Tetragonal ScY4N5 from first principles

ScY4N5 was derived from ScIn4N5 (I4/m; itself made from InN by substitution) by replacing In by Y.

Structure relaxed by HSE06 in our DFT code. Relaxed separately: r2SCAN (our DFT code) and the machine-learned potential PET-MAD-S 1.6.

Computing times, on virtual CPUs of a shared Intel Xeon server
Method | k-points | One run
HSE06 (our DFT code) | 6×6×6 | 2.5 min on 4 CPUs
r2SCAN (our DFT code) | 6×6×6 | 1.7 min on 1 CPU
mBJ (VASP) | 6×6×6 | not given
TASK (VASP) | 6×6×6 | not given
MN12-SX (VASP) | 4×4×4 | not given
PET-MAD-S 1.6 | n/a | under 1 s on 1 CPU
One run is the wall time to compute the 10-atom cell from scratch, at fixed geometry with those k-points, plus any analysis of its bands, orbitals and charges, which differs between methods.

The crystal is tetragonal (I4/m). Its primitive cell in fractional coordinates:
a, b, c = 5.889, 5.889, 5.889 Å; α, β, γ = 99.65°, 99.65°, 131.66°
N 0.7089 0.9036 0.6124
N 0.2911 0.0964 0.3876
N 0.9036 0.2911 0.1947
N 0.5 0.5 0
N 0.0964 0.7089 0.8053
Sc 0 0 0
Y 0.7978 0.601 0.3988
Y 0.399 0.7978 0.1969
Y 0.601 0.2022 0.8031
Y 0.2022 0.399 0.6012

At 0 K, HSE06 finds it unstable, with imaginary vibration at the zone centre (down to 88i cm⁻¹).

Property | Method and value
Band gap (eV) | HSE06 gives 1.07, r2SCAN gives 0.55
Formation energy (eV/atom) | HSE06 gives −1.848, r2SCAN gives −1.981, PET-MAD-S 1.6 gives −2.011
Volume per atom (Å³) | HSE06 gives 13.92, r2SCAN gives 14.04, PET-MAD-S 1.6 gives 14.11
Bulk modulus (GPa) | PET-MAD-S 1.6 gives 151
Harmonic-mean hole mass (m_e) | r2SCAN gives 0.38
Shear modulus (GPa) | PET-MAD-S 1.6 gives 124

In HSE06 the gap is indirect. Local-orbital LDA in the program SIESTA disagrees on the band gap, giving 0.04 eV. PBEsol in our DFT code disagrees on the band gap, giving 0.06 eV. RPA@r2SCAN in the program VASP has no result, as it didn't converge within the allowed steps.